Relaxed structures: NbAu2

In NbAu2, one Au atom in 18 was replaced by Co or Ge. All runs used one cell of 27 atoms, in which the atoms and the lattice relaxed.

Co substituting for Au in NbAu2 (P6/mmm), 1 in 18, relaxed in r2SCAN:
{"group": "P-62m", "cell": {"a": 8.017, "c": 8.22}, "sites": [["Au", "2d", "1/3", "2/3", 0.5], ["Au", "2e", 0, 0, 0.1727], ["Au", "3g", 0, 0.6759, 0.5], ["Au", "4h", "1/3", "2/3", 0.1668], ["Au", "6i", 0, 0.6655, 0.1665], ["Co", "1b", 0, 0, 0.5], ["Nb", "3f", 0, 0.3308, 0], ["Nb", "6i", 0, 0.3236, 0.3378]]}

Co substituting for Au in NbAu2 (P6/mmm), 1 in 18, relaxed in PBEsol:
{"group": "P-62m", "cell": {"a": 7.951, "c": 8.174}, "sites": [["Au", "2c", "1/3", "2/3", 0], ["Au", "2e", 0, 0, 0.3276], ["Au", "3f", 0, 0.3239, 0], ["Au", "4h", "1/3", "2/3", 0.3332], ["Au", "6i", 0, 0.3343, 0.3335], ["Co", "1a", 0, 0, 0], ["Nb", "3g", 0, 0.6693, 0.5], ["Nb", "6i", 0, 0.6754, 0.1626]]}

Co substituting for Au in NbAu2 (P6/mmm), 1 in 18, relaxed in HSE06:
{"group": "P-62m", "cell": {"a": 8.01, "c": 8.171}, "sites": [["Au", "2d", "1/3", "2/3", 0.5], ["Au", "2e", 0, 0, 0.1728], ["Au", "3g", 0, 0.6752, 0.5], ["Au", "4h", "1/3", "2/3", 0.1668], ["Au", "6i", 0, 0.6654, 0.1666], ["Co", "1b", 0, 0, 0.5], ["Nb", "3f", 0, 0.3303, 0], ["Nb", "6i", 0, 0.323, 0.3382]]}

Ge substituting for Au in NbAu2 (P6/mmm), 1 in 18, relaxed in r2SCAN:
{"group": "P-62m", "cell": {"a": 8.039, "c": 8.299}, "sites": [["Au", "2d", "1/3", "2/3", 0.5], ["Au", "2e", 0, 0, 0.1744], ["Au", "3g", 0, 0.6744, 0.5], ["Au", "4h", "1/3", "2/3", 0.1668], ["Au", "6i", 0, 0.6664, 0.1666], ["Ge", "1b", 0, 0, 0.5], ["Nb", "3f", 0, 0.3319, 0], ["Nb", "6i", 0, 0.3346, 0.3292]]}

Ge substituting for Au in NbAu2 (P6/mmm), 1 in 18, relaxed in PBEsol:
{"group": "P-62m", "cell": {"a": 7.975, "c": 8.242}, "sites": [["Au", "2d", "1/3", "2/3", 0.5], ["Au", "2e", 0, 0, 0.1739], ["Au", "3g", 0, 0.6747, 0.5], ["Au", "4h", "1/3", "2/3", 0.1667], ["Au", "6i", 0, 0.6666, 0.1666], ["Ge", "1b", 0, 0, 0.5], ["Nb", "3f", 0, 0.332, 0], ["Nb", "6i", 0, 0.3352, 0.3297]]}

Ge substituting for Au in NbAu2 (P6/mmm), 1 in 18, relaxed in HSE06:
{"group": "P-62m", "cell": {"a": 8.03, "c": 8.258}, "sites": [["Au", "2c", "1/3", "2/3", 0], ["Au", "2e", 0, 0, 0.3255], ["Au", "3f", 0, 0.3249, 0], ["Au", "4h", "1/3", "2/3", 0.3332], ["Au", "6i", 0, 0.3336, 0.3333], ["Ge", "1a", 0, 0, 0], ["Nb", "3g", 0, 0.6676, 0.5], ["Nb", "6i", 0, 0.6655, 0.1713]]}
